MgZn2Cd2S5 (Imm2)

MgZn2Cd2S5 was derived from MgPb2Hg2S5 (Imm2; itself made from PbS by substitution) by replacing Hg by Cd, then replacing Pb by Zn.

How was it computed?
Structure relaxed by PBEsol in the program VASP.

Computing times, on virtual CPUs of a shared server
Method | k-points | One run
PBEsol (VASP) | 8×8×8 | 4.1 min on 2 CPUs
One run is the wall time to compute the 10-atom cell from scratch, at fixed geometry with those k-points, plus any analysis of its bands, orbitals and charges, which differs between methods.

A machine-learned potential finds that this structure, once disturbed, distorts and gains at least 38 meV per atom. The formation energy's elemental references include the S8 molecule.

What does the calculation predict?
Property | PBEsol
Band gap (eV) | 0.07
Formation energy (eV/atom) | −0.696
Volume per atom (Å³) | 17.78

The machine-learned potential SevenNet-l3i5 has no result, as its cell changes shape by over a third as it relaxes.

Where are the atoms?
data_MgZn2Cd2S5
_symmetry_space_group_name_H-M 'Imm2'
_symmetry_Int_Tables_number 44
_cell_length_a 3.68
_cell_length_b 5.239
_cell_length_c 18.446
_cell_angle_alpha 90
_cell_angle_beta 90
_cell_angle_gamma 90
loop_
_atom_site_label
_atom_site_fract_x
_atom_site_fract_y
_atom_site_fract_z
Mg1 0 0 0.3983
S1 0.5 0 0.4942
S2 0 0.5 0.4102
S3 0.5 0 0.295
S4 0 0.5 0.2006
S5 0.5 0 0.101
Cd1 0 0 0.8033
Cd2 0 0 0.5975
Zn1 0 0 0.0018
Zn2 0 0 0.1983

Mg has 6 S at 2.55 to 2.65 Å; Zn has 6 S at 2.50 to 2.62 Å; Cd has 6 S at 2.62 to 2.70 Å.